Monoclinic TaVS5 from first principles

This crystal was built from TaVO5 (P21/m; itself made from Ta2O5 by substitution) by replacing O by S.

Method
We optimised the atoms and lattice with plane-wave PBEsol in Quantum ESPRESSO, keeping the symmetry. We then ran the hybrid B3LYP (VASP) on the result. For comparison we relaxed it with r2SCAN (VASP).

Computing times, on virtual CPUs of a shared server
Method | k-points | One run
PBEsol (Quantum ESPRESSO) | 5×5×2 | 4.3 min on 8 CPUs
r2SCAN (VASP) | 5×5×2 | not given
B3LYP (VASP) | 3×3×1 | not given
One run is the wall time to compute the 14-atom cell from scratch, at fixed geometry with those k-points, plus any analysis of its bands, orbitals and charges, which differs between methods.

The cell's proportions changed by 30% as it relaxed. The B3LYP k-mesh misses a band edge, which was reached by a step of 0.20 eV along the PBEsol bands. The formation energy's elemental references include the S8 molecule.

Structure
Monoclinic, P21/m (No. 11), with a = 5.793 Å, b = 4.393 Å, c = 14.157 Å, β = 90.3°
S 2e (0.049, 3/4, 0.4260), 2e (0.004, 1/4, 0.9365), 2e (0.535, 1/4, 0.0995), 2e (0.520, 1/4, 0.3895), 2e (0.029, 1/4, 0.2409)
V 2e (0.881, 1/4, 0.0962)
Ta 2e (0.110, 3/4, 0.6039)

Ta has 5 S at 2.14 to 2.54 Å; V has 5 S at 2.00 to 2.37 Å.

Properties
Property | PBEsol | B3LYP | r2SCAN
Band gap (eV) | 0.52 | 1.82 | 0.94
Formation energy (eV/atom) | −0.593 | n/a | −0.753
Volume per atom (Å³) | 25.73 | n/a | 27.34
Harmonic-mean electron mass (m_e) | 1.483 | n/a | 2.081
Harmonic-mean hole mass (m_e) | 1.11 | n/a | 1.50

In PBEsol the gap is indirect; the valence edge is mainly S p; the conduction edge is mainly V d and Ta d. The machine-learned potential PET-OMAD-S+D3(BJ) has no result, as it relaxes the crystal to another structure.